Crystal record: MnTi2HfO6 (R3)

This crystal was built from MnTi2SnO6 (R3; itself made from MnTiO3 by substitution) by replacing Sn by Hf.

The geometry is from PBEsol (GPAW, 800 eV cutoff) under symmetry constraints. Single-point runs followed with r2SCAN (VASP). Values from the machine-learned potential PET-OMat-S follow a separate relaxation.

Computing times, on virtual CPUs of a shared server
Method | k-points | One run
PBEsol (GPAW) | 7×7×7 | 5.1 min on 8 CPUs
r2SCAN (VASP) | 7×7×7 | not given
PET-OMat-S | n/a | under 1 s on 1 CPU
One run is the wall time to compute the 10-atom cell from scratch, at fixed geometry with those k-points, plus any analysis of its bands, orbitals and charges, which differs between methods.

The density of states is a broadened average over interpolated bands, and can be 20% or more from the value at the Fermi level itself. The orbitals' densities at the program's own Fermi level add up to more than the PBEsol density of states. Two such values in three are over 10% too low, and some by half. PBEsol often misses the gap of magnetic compounds like this one. The spins were started parallel, and another order may lie lower.

The crystal is trigonal (R3). Its primitive cell in fractional coordinates:
a, b, c = 5.576, 5.576, 5.576 Å; α, β, γ = 55.62°, 55.62°, 55.62°
O 0.8629 0.6107 0.2085
O 0.6107 0.2085 0.8629
O 0.2085 0.8629 0.6107
O 0.0993 0.3781 0.714
O 0.714 0.0993 0.3781
O 0.3781 0.714 0.0993
Ti 0.4925 0.4925 0.4925
Ti 0.992 0.992 0.992
Mn 0.2861 0.2861 0.2861
Hf 0.7887 0.7887 0.7887

At 0 K, PET-OMat-S finds no imaginary vibration in a supercell of 80 atoms.

Property | Method and value
Spin moment per atom (μB) | r2SCAN gives 0.55
Volume per atom (Å³) | PET-OMat-S gives 11.49
Bulk modulus (GPa) | PET-OMat-S gives 172
Density of states at E_F (states/eV per atom) | r2SCAN gives 0.76